Relaxed structures: VPdTe4

Sheets with different numbers of (100) layers were taken from layered VPdTe4, stacked as in the bulk. Indices refer to the conventional cell of the ordered crystal (Cm). Each sheet stands free in vacuum, and its atoms and in-plane lattice relaxed.

VPdTe4 (Cm), spin-polarized, relaxed in rVV10 (our DFT code):
{"group": "Cm", "cell": {"a": 13.747, "b": 3.92, "c": 6.528, "beta": 114.73}, "sites": [["Pd", "2a", 0.0004, 0, 0.0058], ["Te", "2a", 0.101, 0, 0.4737], ["Te", "2a", 0.1449, 0.5, 0.9875], ["Te", "2a", 0.3478, 0.5, 0.5674], ["Te", "2a", 0.3875, 0, 0.1137], ["V", "2a", 0.4879, 0, 0.5878]]}

VPdTe4 (Cm), spin-polarized, relaxed in r2SCAN+D3(BJ) (VASP):
{"group": "Cm", "cell": {"a": 13.479, "b": 3.877, "c": 6.394, "beta": 114.06}, "sites": [["Pd", "2a", 0.0011, 0, 0.0064], ["Te", "2a", 0.0997, 0, 0.4704], ["Te", "2a", 0.1442, 0.5, 0.9869], ["Te", "2a", 0.3473, 0.5, 0.5709], ["Te", "2a", 0.3899, 0, 0.1143], ["V", "2a", 0.4873, 0, 0.5869]]}

A sheet of VPdTe4 (Cm), 1 layer, spin-polarized, relaxed in rVV10 (our DFT code):
6
Lattice="6.3544 0 0 0 3.8259 0 0 0 16.7123" pbc="T T F"
Te 1.586 1.913 6.421
Te 4.935 0 6.96
V 1.028 0 8.268
Pd 3.579 1.913 8.383
Te 6.017 1.913 9.758
Te 2.683 0 10.24

A sheet of VPdTe4 (Cm), 1 layer, spin-polarized, relaxed in r2SCAN+D3(BJ) (VASP):
6
Lattice="6.2733 0 0 0 3.8057 0 0 0 16.7123" pbc="T T F"
Te 1.58 1.903 6.46
Te 4.844 0 6.997
V 0.989 0 8.269
Pd 3.552 1.903 8.386
Te 5.928 1.903 9.735
Te 2.683 0 10.182

A sheet of VPdTe4 (Cm), 2 layers, spin-polarized, relaxed in rVV10 (our DFT code):
12
Lattice="6.4186 0 0 0 3.8569 0 0 0 22.9617" pbc="T T F"
Te 1.491 1.928 6.343
Te 4.868 0 6.871
V 0.922 0 8.182
Pd 3.488 1.928 8.28
Te 5.945 1.928 9.601
Te 2.602 0 10.141
Te 5.353 0 12.797
Te 2.252 1.928 13.335
V 4.743 1.928 14.6
Pd 0.912 0 14.749
Te 3.372 0 16.082
Te 6.407 1.928 16.574

A sheet of VPdTe4 (Cm), 2 layers, spin-polarized, relaxed in r2SCAN+D3(BJ) (VASP):
12
Lattice="6.3178 0 0 0 3.8409 0 0 0 22.9617" pbc="T T F"
Te 1.435 1.92 6.424
Te 4.707 0 6.988
V 0.841 0 8.22
Pd 3.392 1.92 8.351
Te 5.799 1.92 9.616
Te 2.524 0 10.143
Te 5.325 0 12.78
Te 2.241 1.92 13.326
V 4.701 1.92 14.549
Pd 0.966 0 14.694
Te 3.363 0 15.999
Te 0.079 1.92 16.464
